Crystal record: Ti2Zr2S7Se (P3m1)

Ti2Zr2S7Se was built from Hf2Zr2S7Se (P3m1; itself made from HfS2 by substitution) by replacing Hf by Ti.

Method
r2SCAN+D3(BJ): meta-GGA DFT (VASP), gave the structure
HSE06+D3(BJ): hybrid DFT (VASP), at the r2SCAN+D3(BJ) geometry
rev-vdW-DF2: plane-wave DFT (VASP), relaxed for itself

Computing times, on virtual CPUs of a shared Intel Xeon server
Method | k-points | One run
r2SCAN+D3(BJ) (VASP) | 8×8×1 | 3.9 min on 1 CPU
rev-vdW-DF2 (VASP) | 8×8×1 | 4.3 min on 1 CPU
HSE06+D3(BJ) (VASP) | 5×5×1 | 11 min on 8 CPUs
HSE03 (VASP) | 5×5×1 | 10 min on 8 CPUs
One run is the wall time to compute the 12-atom cell from scratch, at fixed geometry with those k-points, plus any analysis of its bands, orbitals and charges, which differs between methods.

The formation energy's elemental references include the S8 molecule. Optical values are for the mean permittivity over polarisations, from direct transitions, broadened by 0.1 eV or more, and lack excitons, local fields and phonons. They have a k-mesh of their own (12×12×2), which can leave them a few per cent off. For HSE06+D3(BJ) they come from the transitions of r2SCAN+D3(BJ), all moved by the difference between the direct gaps, which can jump by a few tenths of an eV where that gap changes its k-point or its bands. The onset of absorption is not the band gap. In tests on known crystals, it was typically 23% too low in PBEsol and 8% too low in r2SCAN, but 9% too high with the hybrid HSE06.

Structure
The crystal is trigonal (P3m1). Its primitive cell in POSCAR format:
Ti2Zr2S7Se
1.0
0 1.7816 -3.0859
0 1.7816 3.0859
23.1559 0 0
S Se Zr Ti
7 1 2 2
Direct
0.6667 0.3333 0.1922
0.6667 0.3333 0.4465
0.3333 0.6667 0.3209
0.6667 0.3333 0.687
0.3333 0.6667 0.5622
0.6667 0.3333 0.9279
0.3333 0.6667 0.8026
0.3333 0.6667 0.064
0 0 0.9912
0 0 0.2565
0 0 0.5043
0 0 0.7448

Properties
Property | r2SCAN+D3(BJ) | HSE06+D3(BJ) | rev-vdW-DF2
Band gap (eV) | 0.10 | 0.63 | 0.00
Formation energy (eV/atom) | −1.647 | n/a | −1.513
Volume per atom (Å³) | 21.22 | n/a | 20.89
Onset of strong absorption (10 per μm), in eV | 1.44 | 1.77 | n/a
Reflectance at 589 nm (%) | 42.2 | 38.6 | 44.6
Refractive index at 589 nm | 3.75 | 4.12 | 3.00

mTASK in the program VASP has no result, as it failed a test of convergence.

Stability
At 0 K, the machine-learned potential PET-OMat-S+D3(BJ) finds it unstable, with imaginary vibration in a supercell of 48 atoms (down to 64i cm⁻¹).